Crystal record: Ca2PdZn3 (R-3m)

The starting structure is a calculated one from the Alexandria database (agm005638047).

r2SCAN: meta-GGA DFT (our DFT code), gave the structure
HSE06: hybrid DFT (our DFT code), relaxed for itself

Computing times, on virtual CPUs of a shared AMD EPYC server
Method | k-points | One run
r2SCAN (our DFT code) | 9×9×9 | 65 s on 1 CPU
r2SCAN-L (VASP) | 9×9×9 | not given
r2SCAN+SOC (our DFT code) | 9×9×9 | 1.9 min on 4 CPUs
HSE06 (our DFT code) | 7×7×7 | 52 s on 4 CPUs
HSEsol+SOC (our DFT code) | 7×7×7 | 1.8 min on 16 CPUs
One run is the wall time to compute the 6-atom cell from scratch, at fixed geometry with those k-points, plus any analysis of its bands, orbitals and charges, which differs between methods.

The plasma energy is the unscreened one, from the bands' slopes on the Fermi surface, which was sampled on a fine grid of its own, and not on the k-mesh. It is not the plasmon's energy, which is shifted by transitions between bands. Among metals that have been measured, Drude fits to optical data mostly come within 10% of such values for simple and noble metals. They are up to about 40% lower for transition metals and their compounds, and lower still for strongly correlated ones. The mean over directions is a root mean square. The resistivity is only the part that phonons cause in a perfect, ordered crystal, by the Boltzmann equation with harmonic phonons and no thermal expansion. In tests, half of 74 compounds measured 1.1 to 2 times r2SCAN's value, or 1.2 to 2.1 times PBEsol's, in part from their defects. A quarter measured more, carbides often several times as much, and a few about a third less than was computed. The mean over directions is the inverse of the mean conductivity, and is near a polycrystal's value. HSE06 tends to make a metal's bands too wide and its moments too large, so a GGA is often nearer to measurement.

Property | Method and value
Formation energy (eV/atom) | r2SCAN gives −0.442, HSE06 gives −0.440
Volume per atom (Å³) | r2SCAN gives 19.14, HSE06 gives 19.98
Resistivity from phonons at 300 K (mean over directions), in μΩ cm | r2SCAN gives 16.3
Drude plasma energy (mean over directions), in eV | r2SCAN gives 5.96

It has no band gap in r2SCAN. It has none in HSE06 or HSEsol+SOC either.

At 0 K, r2SCAN finds no imaginary vibration in a supercell of 48 atoms.

data_Ca2PdZn3
_symmetry_space_group_name_H-M 'R-3m'
_symmetry_Int_Tables_number 166
_cell_length_a 5.407
_cell_length_b 5.407
_cell_length_c 13.601
_cell_angle_alpha 90
_cell_angle_beta 90
_cell_angle_gamma 120
loop_
_atom_site_label
_atom_site_fract_x
_atom_site_fract_y
_atom_site_fract_z
Ca1 0 0 0.3741
Zn1 0 0.5 0.5
Pd1 0 0 0